Relaxed structures: MnAu5Cu6

Films of MnAu5Cu6 with (001) faces were cut to different thicknesses. Each has the bulk's composition, and bare surfaces. Indices refer to the conventional cell of the ordered crystal (Immm). On the tetragonal axes of the simpler crystal in which Mn and Au aren't told apart, (001) is of the type {110}. The in-plane lattice was held at the bulk's, and all atoms relaxed.

MnAu5Cu6 (Immm), spin-polarized, relaxed in PBEsol:
{"group": "Immm", "cell": {"a": 3.873, "b": 7.305, "c": 11.836}, "sites": [["Au", "2d", 0, 0.5, 0], ["Au", "4i", 0, 0, 0.3307], ["Au", "4j", 0, 0.5, 0.3415], ["Cu", "4h", 0, 0.2496, 0.5], ["Cu", "8l", 0, 0.2493, 0.1654], ["Mn", "2a", 0, 0, 0]]}

The (001) surface of MnAu5Cu6 (Immm), 5.9 Å film, spin-polarized, relaxed in r2SCAN:
12
Lattice="3.9408 0 0 0 7.2824 0 0 0 17.0077" pbc="T T F"
Au 0 0 6.461
Cu 1.97 1.833 6.62
Au 0 3.641 6.615
Cu 1.97 5.449 6.62
Au 1.97 0 8.504
Cu 0 1.777 8.504
Mn 1.97 3.641 8.504
Cu 0 5.506 8.504
Cu 1.97 1.833 10.388
Au 0 3.641 10.392
Cu 1.97 5.449 10.388
Au 0 0 10.547

The (001) surface of MnAu5Cu6 (Immm), 5.9 Å film, spin-polarized, relaxed in PBEsol:
12
Lattice="3.8735 0 0 0 7.3049 0 0 0 17.0077" pbc="T T F"
Au 0 0 6.498
Au 0 3.652 6.63
Cu 1.937 1.853 6.652
Cu 1.937 5.452 6.652
Au 1.937 0 8.504
Cu 0 1.808 8.504
Mn 1.937 3.652 8.504
Cu 0 5.497 8.504
Cu 1.937 1.853 10.356
Au 0 3.652 10.377
Cu 1.937 5.452 10.356
Au 0 0 10.51

The (001) surface of MnAu5Cu6 (Immm), 11.8 Å film, spin-polarized, relaxed in r2SCAN:
24
Lattice="3.9408 0 0 0 7.2824 0 0 0 22.9256" pbc="T T F"
Au 0 0 6.439
Au 0 3.641 6.547
Cu 1.97 1.827 6.579
Cu 1.97 5.456 6.579
Cu 0 1.791 8.443
Mn 1.97 3.641 8.448
Cu 0 5.491 8.443
Au 1.97 0 8.49
Au 0 3.641 10.34
Cu 1.97 1.819 10.443
Cu 1.97 5.464 10.443
Au 0 0 10.521
Au 1.97 3.641 12.405
Cu 0 1.822 12.482
Cu 0 5.46 12.482
Au 1.97 0 12.586
Au 0 3.641 14.436
Mn 0 0 14.477
Cu 1.97 1.85 14.483
Cu 1.97 5.432 14.483
Cu 0 1.814 16.347
Cu 0 5.468 16.347
Au 1.97 0 16.379
Au 1.97 3.641 16.487

The (001) surface of MnAu5Cu6 (Immm), 11.8 Å film, spin-polarized, relaxed in PBEsol:
24
Lattice="3.8735 0 0 0 7.3049 0 0 0 22.9256" pbc="T T F"
Au 0 0 6.502
Au 0 3.652 6.609
Cu 1.937 1.847 6.65
Cu 1.937 5.458 6.65
Au 1.937 0 8.52
Cu 0 1.815 8.487
Mn 1.937 3.652 8.485
Cu 0 5.49 8.487
Cu 1.937 1.834 10.445
Au 0 3.652 10.365
Cu 1.937 5.471 10.445
Au 0 0 10.526
Au 1.937 3.652 12.4
Cu 0 1.819 12.48
Cu 0 5.486 12.48
Au 1.937 0 12.56
Mn 0 0 14.44
Cu 1.937 1.838 14.438
Au 0 3.652 14.405
Cu 1.937 5.467 14.438
Au 1.937 0 16.316
Cu 0 1.806 16.275
Cu 0 5.499 16.275
Au 1.937 3.652 16.423

The (001) surface of MnAu5Cu6 (Immm), 17.8 Å film, spin-polarized, relaxed in r2SCAN:
36
Lattice="3.9408 0 0 0 7.2824 0 0 0 28.8436" pbc="T T F"
Au 0 0 6.401
Cu 1.97 1.828 6.544
Au 0 3.641 6.507
Cu 1.97 5.454 6.544
Cu 0 1.796 8.398
Mn 1.97 3.641 8.416
Cu 0 5.487 8.398
Au 1.97 0 8.452
Au 0 3.641 10.309
Cu 1.97 1.821 10.41
Cu 1.97 5.461 10.41
Au 0 0 10.476
Cu 0 1.83 12.425
Au 1.97 3.641 12.382
Cu 0 5.453 12.425
Au 1.97 0 12.532
Mn 0 0 14.422
Cu 1.97 1.847 14.422
Au 0 3.641 14.422
Cu 1.97 5.435 14.422
Au 1.97 0 16.312
Cu 0 1.83 16.418
Cu 0 5.453 16.418
Au 1.97 3.641 16.462
Au 0 0 18.367
Cu 1.97 1.821 18.433
Cu 1.97 5.461 18.433
Au 0 3.641 18.535
Au 1.97 0 20.392
Cu 0 1.796 20.445
Mn 1.97 3.641 20.428
Cu 0 5.487 20.445
Cu 1.97 1.828 22.299
Au 0 3.641 22.336
Cu 1.97 5.454 22.299
Au 0 0 22.442

The (001) surface of MnAu5Cu6 (Immm), 17.8 Å film, spin-polarized, relaxed in PBEsol:
36
Lattice="3.8735 0 0 0 7.3049 0 0 0 28.8436" pbc="T T F"
Au 0 0 6.502
Au 0 3.652 6.606
Cu 1.937 1.849 6.651
Cu 1.937 5.455 6.651
Au 1.937 0 8.514
Cu 0 1.82 8.481
Mn 1.937 3.652 8.487
Cu 0 5.485 8.481
Cu 1.937 1.834 10.445
Au 0 3.652 10.369
Cu 1.937 5.471 10.445
Au 0 0 10.515
Au 1.937 3.652 12.411
Au 1.937 0 12.547
Cu 0 1.824 12.461
Cu 0 5.481 12.461
Mn 0 0 14.422
Cu 1.937 1.833 14.422
Au 0 3.652 14.422
Cu 1.937 5.472 14.422
Au 1.937 0 16.296
Cu 0 1.824 16.383
Au 1.937 3.652 16.433
Cu 0 5.481 16.383
Au 0 0 18.329
Cu 1.937 1.834 18.399
Cu 1.937 5.471 18.399
Au 0 3.652 18.474
Au 1.937 0 20.329
Cu 0 1.82 20.362
Mn 1.937 3.652 20.356
Cu 0 5.485 20.362
Cu 1.937 1.849 22.193
Au 0 3.652 22.238
Cu 1.937 5.455 22.193
Au 0 0 22.341
